Computed properties of BaTiS4 (C2/c)

The starting structure is a calculated one from the Alexandria database (agm005915343).

The geometry is from HSE06 (our DFT code, 420 eV cutoff) under symmetry constraints. Values from r2SCAN (our DFT code), the machine-learned potential PET-MAD-S 1.6 and r2SCAN+D3(BJ) (our DFT code) follow a separate relaxation.

Computing times, on virtual CPUs of a shared AMD EPYC server
Method | k-points | One run
HSE06 (our DFT code) | 4×4×5 | 90 s on 4 CPUs
HSE06 (VASP) | 2×2×3 | not given
r2SCAN (our DFT code) | 4×4×5 | 76 s on 1 CPU
r2SCAN+D3(BJ) (our DFT code) | 4×4×5 | 36 s on 1 CPU
SCAN+rVV10 (VASP) | 4×4×5 | not given
HISS (our DFT code) | 2×2×3 | 59 s on 1 CPU
PET-MAD-S 1.6 | n/a | under 1 s on 1 CPU
One run is the wall time to compute the 12-atom cell from scratch, at fixed geometry with those k-points, plus any analysis of its bands, orbitals and charges, which differs between methods. Semilocal runs correct the energies, forces and stresses of HSE06 (VASP) for a coarse k-mesh, and a single run's time leaves them out.

The formation energy's elemental references include the S8 molecule.

The crystal is monoclinic (C2/c). Its primitive cell in fractional coordinates:
a, b, c = 9.12, 9.12, 5.682 Å; α, β, γ = 92.09°, 92.09°, 134.69°
S 0.6819 0.5684 0.6681
S 0.3181 0.4316 0.3319
S 0.4316 0.3181 0.8319
S 0.5684 0.6819 0.1681
S 0.9119 0.5835 0.218
S 0.0881 0.4165 0.782
S 0.4165 0.0881 0.282
S 0.5835 0.9119 0.718
Ti 0.5845 0.4155 0.25
Ti 0.4155 0.5845 0.75
Ba 0.8176 0.1824 0.25
Ba 0.1824 0.8176 0.75

Property | HSE06 | r2SCAN | PET-MAD-S 1.6 | r2SCAN+D3(BJ)
Band gap (eV) | 2.31 | 1.60 | n/a | 1.58
Formation energy (eV/atom) | −1.478 | −1.554 | −1.582 | −1.603
Volume per atom (Å³) | 27.87 | 27.99 | 27.98 | 27.38
Bulk modulus (GPa) | n/a | n/a | 34 | n/a
Shear modulus (GPa) | n/a | n/a | 13 | n/a
Debye temperature from elasticity (K) | n/a | n/a | 229 | n/a

In HSE06 the gap is indirect; the valence edge is mainly S p.

At 0 K, PBEsol in our DFT code finds no imaginary vibration at the zone centre.